Trigonal CrMnPSb from first principles

CrMnPSb was built from CrFePAs (P3m1; itself made from CrAs by substitution) by replacing Fe by Mn, then replacing As by Sb.

How was it computed?
PBEsol: plane-wave DFT (VASP), gave the structure
PET-OMat-S: machine-learned potential, relaxed for itself
r2SCAN: meta-GGA DFT (VASP), at the PBEsol geometry

Computing times, on virtual CPUs of a shared server
Method | k-points | One run
PBEsol (VASP) | 12×12×7 | 3.1 min on 1 CPU
r2SCAN (VASP) | 12×12×7 | 4.4 min on 2 CPUs
PET-OMat-S | n/a | under 1 s on 1 CPU
One run is the wall time to compute the 4-atom cell from scratch, at fixed geometry with those k-points, plus any analysis of its bands, orbitals and charges, which differs between methods.

A machine-learned potential finds that this structure, once disturbed, distorts and gains at least 54 meV per atom. The density of states is a broadened average over interpolated bands, and can be 20% or more from the value at the Fermi level itself. The formation energy's elemental references include antiferromagnetic fcc Mn and orthorhombic P. The Fermi velocity is from interpolated bands, which at times puts it 10 to 20% too low. Bulk CrMnPSb was computed with parallel spins. At its relaxed geometry under PBEsol, the lower of two antiparallel starts ends about 30 meV per magnetic atom higher, and no other order was tried.

Where are the atoms?
The crystal is trigonal, P3m1 (No. 156), with a = 3.444 Å, c = 6.085 Å. Its sites are P 1c (2/3, 1/3, 0.754); Cr 1a (0, 0, 0.543); Mn 1a (0, 0, 0.958); Sb 1b (1/3, 2/3, 0.245).

What does the calculation predict?
Formation energy (eV/atom): PBEsol gives −0.128, PET-OMat-S gives −0.130
Spin moment per atom (μB): PBEsol gives 1.11, r2SCAN gives 1.36
Volume per atom (Å³): PBEsol gives 15.63, PET-OMat-S gives 16.44
Bulk modulus (GPa): PET-OMat-S gives 56
Density of states at E_F (states/eV per atom): PBEsol gives 0.84, r2SCAN gives 0.43
Mean Fermi velocity (10⁵ m/s): PBEsol gives 2.6, r2SCAN gives 4.5

It has no band gap in PBEsol, and the states at the Fermi level are mainly Cr d and Mn d.

What is known of its stability?
At 0 K, PET-OMat-S finds it unstable, with imaginary vibration in a supercell of 32 atoms (down to 99i cm⁻¹).